Relaxed structures: Mg3CdO4

In Mg3CdO4, one Cd atom in 4 was replaced by Cu, Ga or Hg. All runs used one cell of 32 atoms, in which the atoms and the lattice relaxed.

Mg3CdO4 (Pmn21), relaxed in r2SCAN:
{"group": "Pmn2_1", "cell": {"a": 6.705, "b": 5.797, "c": 5.27}, "sites": [["Cd", "2a", 0, 0.8355, 0.506], ["Mg", "2a", 0, 0.1748, 0.0004], ["Mg", "4b", 0.2488, 0.6643, 0.001], ["O", "2a", 0, 0.1978, 0.6261], ["O", "2a", 0, 0.8402, 0.0802], ["O", "4b", 0.2311, 0.3457, 0.1274]]}

Mg3CdO4 (Pmn21), relaxed in PBEsol:
{"group": "Pmn2_1", "cell": {"a": 6.708, "b": 5.804, "c": 5.272}, "sites": [["Cd", "2a", 0, 0.8351, 0.5057], ["Mg", "2a", 0, 0.1732, 0.0006], ["Mg", "4b", 0.2488, 0.6647, 0.0011], ["O", "2a", 0, 0.1958, 0.6254], ["O", "2a", 0, 0.8393, 0.0824], ["O", "4b", 0.2319, 0.3451, 0.1265]]}

Cu substituting for Cd in Mg3CdO4 (Pmn21), 1 in 4, spin-polarized, relaxed in r2SCAN:
32
Lattice="0 5.7837 5.1768 0 -5.789 5.1826 6.6887 -0.0027 5.1797" pbc="T T T"
O 0 -1.025 2.047
Cu 0 0.931 2.596
O 1.555 -2.037 4.538
O 0 0.917 4.531
O 3.377 1.146 4.546
O 0 -4.859 4.79
Mg 0 -1.009 5.089
Cd 3.345 -0.96 5.131
Mg 1.661 1.94 5.083
Mg 1.643 -3.861 5.241
Mg 0 4.808 5.242
O 0 -1.099 7.06
O 1.793 2.001 7.056
O 1.692 -3.855 7.222
O 4.997 1.931 7.219
O 3.316 -0.947 7.372
O 3.372 4.839 7.369
Mg 3.342 -4.784 7.757
Mg 1.633 -1.955 7.758
Mg 5.003 -1.937 7.755
Cd 0 0.971 7.755
Mg 3.346 1.002 7.754
Mg 1.686 3.85 7.752
Mg 5.055 3.832 7.755
O 1.517 -1.979 9.725
O 5.133 -2.04 9.718
O 3.312 1.143 9.726
O 5.172 3.808 9.722
Cd 3.344 -0.962 10.311
Mg 5.028 1.937 10.262
Mg 5.046 -3.864 10.421
O 4.896 1.999 12.236

Cu substituting for Cd in Mg3CdO4 (Pmn21), 1 in 4, spin-polarized, relaxed in PBEsol:
32
Lattice="0 5.7979 5.1623 0 -5.8063 5.1715 6.6981 -0.0042 5.1669" pbc="T T T"
O 0 -1.023 2.056
Cu 0 0.928 2.573
O 1.564 -2.043 4.536
O 0 0.92 4.513
O 3.383 1.135 4.541
O 0 -4.868 4.77
Mg 0 -1.006 5.068
Cd 3.349 -0.965 5.117
Mg 1.663 1.941 5.06
Mg 1.645 -3.875 5.231
Mg 0 4.831 5.229
O 0 -1.091 7.046
O 1.791 2 7.041
O 1.692 -3.865 7.218
O 5.006 1.937 7.214
O 3.322 -0.955 7.347
O 3.376 4.847 7.342
Mg 3.348 -4.808 7.736
Mg 1.635 -1.956 7.737
Mg 5.007 -1.946 7.734
Cd 0 0.974 7.728
Mg 3.35 0.994 7.731
Mg 5.063 3.846 7.732
Mg 1.691 3.856 7.729
O 1.523 -1.982 9.711
O 5.134 -2.047 9.703
O 3.315 1.131 9.708
O 5.175 3.82 9.706
Mg 5.035 1.937 10.227
Cd 3.349 -0.969 10.284
Mg 5.053 -3.879 10.398
O 4.907 1.996 12.208

Ga substituting for Cd in Mg3CdO4 (Pmn21), 1 in 4, relaxed in r2SCAN:
32
Lattice="0 5.771 5.2615 0 -5.7708 5.2613 6.6681 0.0001 5.2614" pbc="T T T"
O 0 -0.878 2.07
Ga 0 0.943 2.616
O 0 0.921 4.53
O 1.533 -2.02 4.596
O 3.357 1.163 4.599
O 0 -4.845 4.854
Mg 0 -1.001 5.213
Cd 3.341 -0.956 5.234
Mg 1.664 1.938 5.208
Mg 1.636 -3.847 5.28
Mg 0 4.798 5.29
O 0 -1.124 7.173
O 1.814 2.026 7.17
O 1.574 -3.922 7.33
O 5.094 1.849 7.33
O 3.305 -0.949 7.494
O 3.363 4.822 7.494
Mg 3.34 -4.783 7.895
Mg 1.631 -1.943 7.9
Mg 4.98 -1.919 7.902
Cd 0 0.967 7.89
Mg 3.329 0.988 7.895
Mg 5.037 3.828 7.9
Mg 1.688 3.852 7.902
O 1.502 -1.99 9.86
O 5.135 -2.02 9.857
O 3.312 1.163 9.86
O 5.166 3.781 9.861
Mg 5.032 -3.847 10.541
Cd 3.328 -0.955 10.496
Mg 5.005 1.938 10.469
O 4.854 2.026 12.432

Ga substituting for Cd in Mg3CdO4 (Pmn21), 1 in 4, relaxed in PBEsol:
32
Lattice="0 5.7784 5.264 0 -5.7778 5.2634 6.6747 0.0003 5.2637" pbc="T T T"
O 0 -0.878 2.071
Ga 0 0.948 2.616
O 0 0.927 4.532
O 1.541 -2.016 4.603
O 3.358 1.151 4.604
O 0 -4.845 4.848
Mg 0 -0.993 5.218
Cd 3.344 -0.959 5.237
Mg 1.664 1.937 5.212
Mg 1.641 -3.852 5.28
Mg 0 4.81 5.291
O 0 -1.111 7.182
O 1.807 2.022 7.18
O 1.579 -3.923 7.333
O 5.096 1.855 7.333
O 3.311 -0.954 7.482
O 3.364 4.824 7.482
Mg 3.344 -4.796 7.897
Mg 1.635 -1.941 7.901
Mg 4.987 -1.921 7.904
Cd 0 0.97 7.897
Mg 3.33 0.982 7.897
Mg 5.04 3.837 7.902
Mg 1.688 3.857 7.904
O 1.51 -1.989 9.869
O 5.134 -2.016 9.867
O 3.317 1.151 9.868
O 5.165 3.789 9.869
Mg 5.034 -3.852 10.544
Cd 3.33 -0.958 10.501
Mg 5.011 1.937 10.476
O 4.868 2.022 12.444

Hg substituting for Cd in Mg3CdO4 (Pmn21), 1 in 4, relaxed in r2SCAN:
32
Lattice="0 5.7993 5.2965 0 -5.798 5.2951 6.7053 0.0006 5.2958" pbc="T T T"
O 0 -1.194 1.951
Hg 0 0.952 2.653
O 1.548 -2.001 4.615
O 3.349 1.145 4.624
O 0 -4.874 4.832
O 0 0.93 4.967
Mg 1.663 -3.856 5.271
Mg 0 -1.025 5.308
Cd 3.349 -0.953 5.272
Mg 1.681 1.956 5.309
Mg 0 4.788 5.277
O 1.837 -3.771 7.237
O 4.868 2.028 7.238
O 0 -1.155 7.281
O 1.815 2.01 7.277
O 3.35 -0.924 7.514
O 3.355 4.875 7.515
Mg 3.35 -4.789 7.947
Mg 1.684 -1.943 7.944
Mg 5.013 -1.944 7.943
Cd 0 0.958 7.883
Mg 3.355 1.01 7.948
Mg 1.692 3.855 7.944
Mg 5.021 3.856 7.944
O 1.556 -2.004 9.912
O 5.157 -2.001 9.911
O 3.356 1.146 9.92
O 5.15 3.794 9.913
Mg 5.043 -3.855 10.567
Cd 3.357 -0.952 10.568
Mg 5.025 1.957 10.605
O 4.891 2.011 12.572

Hg substituting for Cd in Mg3CdO4 (Pmn21), 1 in 4, relaxed in PBEsol:
32
Lattice="0 5.8056 5.2971 0 -5.8047 5.296 6.7091 0.0005 5.2965" pbc="T T T"
O 0 -1.186 1.956
Hg 0 0.954 2.649
O 1.554 -2.001 4.621
O 3.351 1.135 4.629
O 0 -4.874 4.824
O 0 0.936 4.951
Mg 1.664 -3.863 5.273
Mg 0 -1.016 5.307
Cd 3.35 -0.956 5.274
Mg 1.681 1.956 5.307
Mg 0 4.802 5.278
O 1.835 -3.778 7.244
O 4.874 2.027 7.245
O 0 -1.144 7.285
O 1.81 2.008 7.282
O 3.352 -0.931 7.504
O 3.357 4.875 7.504
Mg 3.353 -4.804 7.948
Mg 1.685 -1.942 7.944
Mg 5.016 -1.944 7.944
Cd 0 0.961 7.888
Mg 3.356 1.001 7.948
Mg 1.693 3.861 7.944
Mg 5.024 3.863 7.945
O 1.562 -2.003 9.919
O 5.155 -2 9.917
O 3.358 1.135 9.925
O 5.147 3.802 9.919
Mg 5.045 -3.862 10.569
Cd 3.359 -0.956 10.57
Mg 5.028 1.956 10.604
O 4.9 2.008 12.579
